Computed properties of Hg3ZnTe4 (Cmmm)

This crystal was modelled from Cd3ZnTe4 (Cmmm; itself made from CdTe by substitution) by replacing Cd by Hg.

Method
VASP relaxed the cell in r2SCAN, with PBE PAW potentials (Zn, Te, Hg), a 450 eV cutoff, Gaussian smearing of 0.1 eV. A copy was also relaxed with PBEsol (VASP) and the machine-learned potential PET-MAD-S 1.6.

Computing times, on virtual CPUs of a shared Intel Xeon server
Method | k-points | One run
r2SCAN (VASP) | 5×5×9 | 4.4 min on 4 CPUs
PBEsol (VASP) | 5×5×9 | 2.3 min on 1 CPU
HSE06 (VASP) | 3×3×5 | 7.3 min on 8 CPUs
PET-MAD-S 1.6 | n/a | under 1 s on 1 CPU
One run is the wall time to compute the 8-atom cell from scratch, at fixed geometry with those k-points, plus any analysis of its bands, orbitals and charges, which differs between methods.

A machine-learned potential finds that this structure, once disturbed, distorts and gains at least 79 meV per atom. The density of states is a broadened average over interpolated bands, and can be 20% or more from the value at the Fermi level itself.

Structure
The crystal is orthorhombic (Cmmm). Its primitive cell in POSCAR format:
Hg3ZnTe4
1.0
4.2812 -6.0704 0
4.2812 6.0704 0
0 0 4.2718
Zn Hg Te
1 3 4
Direct
0.5 0.5 0.5
0 0.5 0
0 0 0.5
0.5 0 0
0.7584 0.7584 0
0.2816 0.7184 0.5
0.7184 0.2816 0.5
0.2416 0.2416 0

Properties
Formation energy (eV/atom): r2SCAN gives −0.087, PBEsol gives −0.081, PET-MAD-S 1.6 gives −0.108
Volume per atom (Å³): r2SCAN gives 27.75, PBEsol gives 26.07, PET-MAD-S 1.6 gives 27.54
Density of states at E_F (states/eV per atom): r2SCAN gives 0.43, PBEsol gives 0.50

It has no band gap in r2SCAN, and the states at the Fermi level are mainly Te p.

Stability
At 0 K, PET-MAD-S 1.6 finds it unstable, with imaginary vibration at the zone centre (down to 46i cm⁻¹).